Mg4Ta2O9 (P3c1)

This crystal was built from Mg4Ta2O9 (P-3c1) by rearranging the Mg and Ta atoms into a pattern of space group P3c1.

We optimised the atoms and lattice with plane-wave PBEsol in VASP, keeping the symmetry. We then ran the hybrid HSE06@PBE (GPAW) and SCAN (VASP) on the result. For comparison we relaxed it with the machine-learned potential MACE-MPA-0.

Computing times, on virtual CPUs of a shared Intel Xeon server
Method | k-points | One run
PBEsol (VASP) | 5×5×2 | not given
SCAN (VASP) | 5×5×2 | not given
HSE06@PBE (GPAW) | 3×3×1 | 4.3 min on 12 CPUs
MACE-MPA-0 | n/a | 1.1 s on 1 CPU
One run is the wall time to compute the 30-atom cell from scratch, at fixed geometry with those k-points, plus any analysis of its bands, orbitals and charges, which differs between methods.

The crystal is trigonal, P3c1 (No. 158), with a = 5.173 Å, c = 13.952 Å. Its sites are O 6d (0.3761, 0.0189, 0.2530), 6d (0.3249, 0.3663, 0.0881), 6d (0.3213, 0.2984, 0.4156); Mg 2a (0, 0, 0.0219), 2b (1/3, 2/3, 0.4755), 2a (0, 0, 0.3123), 2c (2/3, 1/3, 0.1392); Ta 2b (1/3, 2/3, 0.1762), 2c (2/3, 1/3, 0.3550). Mg has 6 O at 1.99 to 2.23 Å; Ta has 6 O at 1.90 to 2.12 Å.

Property | Method and value
Band gap (eV) | PBEsol gives 4.19, HSE06@PBE gives 6.16, SCAN gives 4.66
Formation energy (eV/atom) | PBEsol gives −2.907, MACE-MPA-0 gives −2.969
Volume per atom (Å³) | PBEsol gives 10.78, MACE-MPA-0 gives 11.20
Bulk modulus (GPa) | MACE-MPA-0 gives 153
Harmonic-mean hole mass (m_e) | PBEsol gives 1.52

In PBEsol the gap is indirect; the valence edge is mainly O p; the conduction edge is mainly Ta d.

A sample of this composition has been made, with a cell that fits P-3c1 (quoted by Li et al., 2015).

At 0 K, MACE-MPA-0 finds no imaginary vibration at the zone centre. In PBEsol another ordering, of space group P-3c1, lies 22 meV/atom lower.